Relaxed structures: Zr3NbTi4Si8

Biaxial strain was applied to Zr3NbTi4Si8 in the (001) plane. Positive strain is tensile. Indices refer to the conventional cell of the ordered crystal (Pmm2). The atoms and the rest of the lattice relaxed, so that the only stress is the imposed one.

Zr3NbTi4Si8 (Pmm2), -1.6% biaxial strain in the (001) plane, relaxed in PBE (VASP):
{"group": "Pmm2", "cell": {"a": 3.679, "b": 7.519, "c": 9.243}, "sites": [["Nb", "1b", 0, 0.5, 0.5369], ["Si", "2g", 0, 0.2549, 0.7718], ["Si", "2g", 0, 0.2649, 0.2695], ["Si", "2h", 0.5, 0.2578, 0.536], ["Si", "2h", 0.5, 0.2636, 0.0268], ["Ti", "1b", 0, 0.5, 0.0284], ["Ti", "1c", 0.5, 0, 0.7671], ["Ti", "1d", 0.5, 0.5, 0.2839], ["Ti", "1d", 0.5, 0.5, 0.7857], ["Zr", "1a", 0, 0, 0.008], ["Zr", "1a", 0, 0, 0.5225], ["Zr", "1c", 0.5, 0, 0.2655]]}

Zr3NbTi4Si8 (Pmm2), -0.8% biaxial strain in the (001) plane, relaxed in PBE (VASP):
{"group": "Pmm2", "cell": {"a": 3.709, "b": 7.58, "c": 9.107}, "sites": [["Nb", "1b", 0, 0.5, 0.5331], ["Si", "2g", 0, 0.2563, 0.7766], ["Si", "2g", 0, 0.2651, 0.271], ["Si", "2h", 0.5, 0.2578, 0.5311], ["Si", "2h", 0.5, 0.2632, 0.0224], ["Ti", "1b", 0, 0.5, 0.0242], ["Ti", "1c", 0.5, 0, 0.7731], ["Ti", "1d", 0.5, 0.5, 0.2786], ["Ti", "1d", 0.5, 0.5, 0.78], ["Zr", "1a", 0, 0, 0.0138], ["Zr", "1a", 0, 0, 0.5299], ["Zr", "1c", 0.5, 0, 0.2711]]}

Zr3NbTi4Si8 (Pmm2), +0.8% biaxial strain in the (001) plane, relaxed in PBE (VASP):
{"group": "Pmm2", "cell": {"a": 3.768, "b": 7.702, "c": 8.918}, "sites": [["Nb", "1b", 0, 0.5, 0.5314], ["Si", "2g", 0, 0.2572, 0.7781], ["Si", "2g", 0, 0.2648, 0.2715], ["Si", "2h", 0.5, 0.2578, 0.5299], ["Si", "2h", 0.5, 0.2625, 0.021], ["Ti", "1b", 0, 0.5, 0.0221], ["Ti", "1c", 0.5, 0, 0.7755], ["Ti", "1d", 0.5, 0.5, 0.2755], ["Ti", "1d", 0.5, 0.5, 0.7783], ["Zr", "1a", 0, 0, 0.0157], ["Zr", "1a", 0, 0, 0.5333], ["Zr", "1c", 0.5, 0, 0.2732]]}

Zr3NbTi4Si8 (Pmm2), +1.6% biaxial strain in the (001) plane, relaxed in PBE (VASP):
{"group": "Pmm2", "cell": {"a": 3.798, "b": 7.763, "c": 8.823}, "sites": [["Nb", "1b", 0, 0.5, 0.531], ["Si", "2g", 0, 0.2575, 0.7784], ["Si", "2g", 0, 0.2645, 0.2713], ["Si", "2h", 0.5, 0.2578, 0.5295], ["Si", "2h", 0.5, 0.262, 0.0214], ["Ti", "1b", 0, 0.5, 0.0217], ["Ti", "1c", 0.5, 0, 0.7759], ["Ti", "1d", 0.5, 0.5, 0.2748], ["Ti", "1d", 0.5, 0.5, 0.7782], ["Zr", "1a", 0, 0, 0.0158], ["Zr", "1a", 0, 0, 0.534], ["Zr", "1c", 0.5, 0, 0.2736]]}

Zr3NbTi4Si8 (Pmm2), +1.6% biaxial strain in the (001) plane, other dimensions held, relaxed in PBE (VASP):
{"group": "Pmm2", "cell": {"a": 3.798, "b": 7.763, "c": 9.01}, "sites": [["Nb", "1b", 0, 0.5, 0.5323], ["Si", "2g", 0, 0.2572, 0.7776], ["Si", "2g", 0, 0.2648, 0.2712], ["Si", "2h", 0.5, 0.2581, 0.5298], ["Si", "2h", 0.5, 0.2624, 0.0214], ["Ti", "1b", 0, 0.5, 0.0225], ["Ti", "1c", 0.5, 0, 0.7751], ["Ti", "1d", 0.5, 0.5, 0.2765], ["Ti", "1d", 0.5, 0.5, 0.7786], ["Zr", "1a", 0, 0, 0.0149], ["Zr", "1a", 0, 0, 0.5332], ["Zr", "1c", 0.5, 0, 0.273]]}
